Co2Pd3Pt4 (C2/m)

Co2Pd3Pt4 was built from Co2Pd3Ni4 (C2/m) by replacing Ni by Pt.

PBEsol: plane-wave DFT (VASP), gave the structure
PET-OMat-S: machine-learned potential, relaxed for itself
r2SCAN: meta-GGA DFT (VASP), at the PBEsol geometry

Computing times, on virtual CPUs of a shared Intel Xeon server
Method | k-points | One run
PBEsol (VASP) | 9×9×6 | not given
r2SCAN (VASP) | 9×9×6 | not given
PET-OMat-S | n/a | under 1 s on 1 CPU
PBEsol+DMFT (w2dynamics) | 10×10×6 | 17 min on 16 CPUs
One run is the wall time to compute the 9-atom cell from scratch, at fixed geometry with those k-points, plus any analysis of its bands, orbitals and charges, which differs between methods. DMFT's k-points and times are for primitive cells, which can have fewer atoms, and one run covers its bands and all the iterations of its loop.

The density of states is a broadened average over interpolated bands, and can be 20% or more from the value at the Fermi level itself. Bulk Co2Pd3Pt4 was computed with parallel spins. At its relaxed geometry under PBEsol, one antiparallel start ends about 225 meV per magnetic atom higher, and no other order was tried.

The crystal is monoclinic (C2/m). Its primitive cell in POSCAR format:
Co2Pd3Pt4
1.0
5.7101 -1.9133 -0.0337
5.7101 1.9133 -0.0337
-1.8663 0 5.7703
Co Pt Pd
2 4 3
Direct
0.2255 0.2255 0.3404
0.7745 0.7745 0.6596
0.1176 0.1176 0.6575
0.8824 0.8824 0.3425
0.3323 0.3323 0.0031
0.6677 0.6677 0.9969
0 0 0
0.4376 0.4376 0.6638
0.5624 0.5624 0.3362

Spin moment per atom (μB): PBEsol gives 0.69, r2SCAN gives 0.73
Volume per atom (Å³): PBEsol gives 13.98, PET-OMat-S gives 14.60
Bulk modulus (GPa): PET-OMat-S gives 190
Density of states at E_F (states/eV per atom): PBEsol gives 1.10, r2SCAN gives 0.83

It has no band gap in PBEsol, and the states at the Fermi level are mainly Co d, Pt d and Pd d. The force field EAM disagrees on the bulk modulus, giving 264 GPa. Dynamical mean-field theory (PBEsol+DMFT in w2dynamics; U = 7.3 eV and J = 0.88 eV on Co d; U = 5.1 eV and J = 0.7 eV on Pd d) describes the paramagnet at 600 K. Such results depend on U and J. The paramagnet is a metal whose quasiparticles are damped, so its mass enhancement is rough. It has a mass enhancement of 2.9 and unscreened d moments of up to 1.7 μB.

At 0 K, PET-OMat-S finds no imaginary vibration in a supercell of 72 atoms.